Computed properties of Mn7Ni2 (P-3m1)

Mn7Ni2 was modelled from Fe7Ni2 (P-3m1) by replacing Fe by Mn.

Method
The geometry is from PBEsol (420 eV cutoff) under symmetry constraints. Values from the machine-learned potential MACE-MPA-0 follow a separate relaxation.

Computing times, on virtual CPUs of a shared AMD EPYC server
Method | k-points | One run
PBEsol | 9×9×4 | 51 s on 1 CPU
r2SCAN | 9×9×4 | 58 s on 1 CPU
MACE-MPA-0 | n/a | under 1 s on 1 CPU
PBEsol+DMFT (w2dynamics) | 14×14×6 | not given
One run is the wall time to compute the 9-atom cell from scratch, at fixed geometry with those k-points, plus any analysis of its bands, orbitals and charges, which differs between methods. DMFT's k-points and times are for primitive cells, which can have fewer atoms, and one run covers its bands and all the iterations of its loop.

The formation energy's elemental references include antiferromagnetic fcc Mn. Bulk Mn7Ni2 was computed with parallel spins. At its relaxed geometry under PBEsol, the lower of two antiparallel starts ends about 25 meV per magnetic atom higher, and no other order was tried.

Structure
The crystal is trigonal, P-3m1 (No. 164), with a = 3.933 Å, c = 7.298 Å. Its sites are Mn 1a (0, 0, 0), 2c (0, 0, 0.340), 2d (1/3, 2/3, 0.103), 2d (1/3, 2/3, 0.420); Ni 2d (2/3, 1/3, 0.232).

Properties
Formation energy (eV/atom): MACE-MPA-0 gives 0.016
Volume per atom (Å³): MACE-MPA-0 gives 11.32

The hybrid HSE06 in a DFT program has no result, as its electronic state failed the program's own checks. Dynamical mean-field theory (PBEsol+DMFT in w2dynamics; U = 6 eV and J = 0.76 eV on Mn d; U = 8.5 eV and J = 0.93 eV on Ni d) describes the paramagnet at 600 K. Such results depend on U and J. The paramagnet is a metal whose quasiparticles are damped, so its mass enhancement is rough. It has a mass enhancement of 2.7 and unscreened d moments of up to 1.5 μB.

Stability
At 0 K, PBEsol finds it unstable against strain. In PBEsol it is unstable against its elements.